Relaxed structures: AlN

Films of AlN with (10-10) faces were cut to different thicknesses. Each has the bulk's composition, and bare surfaces. The in-plane lattice was held at the bulk's, and all atoms relaxed.

The (10-10) surface of AlN (P63mc), 16.2 Å film, relaxed in PBEsol:
24
Lattice="3.1138 0 0 0 4.9835 0 0 0 27.382" pbc="T T F"
N 1.557 4.354 6.545
Al 1.557 2.6 6.762
Al 0 4.931 7.321
N 0 1.852 7.397
Al 0 2.483 9.238
N 0 4.375 9.2
N 1.557 1.878 10.098
Al 1.557 4.952 10.082
Al 1.557 2.473 11.901
N 1.557 4.374 11.894
N 0 1.882 12.793
Al 0 4.961 12.788
Al 0 2.469 14.594
N 0 4.373 14.589
N 1.557 1.882 15.488
Al 1.557 4.965 15.481
Al 1.557 2.46 17.3
N 1.557 4.37 17.284
Al 0 4.975 18.144
N 0 1.883 18.182
N 0 4.343 19.985
Al 0 2.439 20.061
Al 1.557 0.108 20.62
N 1.557 1.863 20.837
